Computed properties of CaZrSb2Si2 (Imm2)

CaZrSb2Si2 was derived from BaZrGe2Si2 (Imm2; itself made from CeGeSi by substitution) by replacing Ba by Ca, then replacing Ge by Sb.

The geometry is from PBE (VASP, 500 eV cutoff) under symmetry constraints. Values from the machine-learned potential PET-MAD-S 1.6 follow a separate relaxation.

Computing times, on virtual CPUs of a shared server
Method | k-points | One run
PBE (VASP) | 9×9×9 | 5 min on 1 CPU
PET-MAD-S 1.6 | n/a | under 1 s on 1 CPU
One run is the wall time to compute the 6-atom cell from scratch, at fixed geometry with those k-points, plus any analysis of its bands, orbitals and charges, which differs between methods.

The cell's proportions changed by 26% as it relaxed. A machine-learned potential finds that this structure, once disturbed, distorts and gains at least 150 meV per atom. The density of states is a broadened average over interpolated bands, and can be 20% or more from the value at the Fermi level itself.

{"space_group": "Imm2 (No. 44)", "abc_angstrom": [3.725, 3.753, 20.816], "angles": [90, 90, 90], "sites": [["Si", "2a", 0, 0, 0.501], ["Si", "2b", 0, 0.5, 0.2275], ["Sb", "2a", 0, 0, 0.3206], ["Sb", "2b", 0, 0.5, 0.0922], ["Zr", "2b", 0.5, 0, 0.1897], ["Ca", "2a", 0, 0, 0.925]]}

Property | Method and value
Formation energy (eV/atom) | PBE gives −0.175, PET-MAD-S 1.6 gives −0.208
Volume per atom (Å³) | PBE gives 24.25, PET-MAD-S 1.6 gives 23.99
Density of states at E_F (states/eV per atom) | PBE gives 0.58

It has no band gap in PBE.

At 0 K, PET-MAD-S 1.6 finds it unstable, with imaginary vibration at the zone centre (down to 73i cm⁻¹).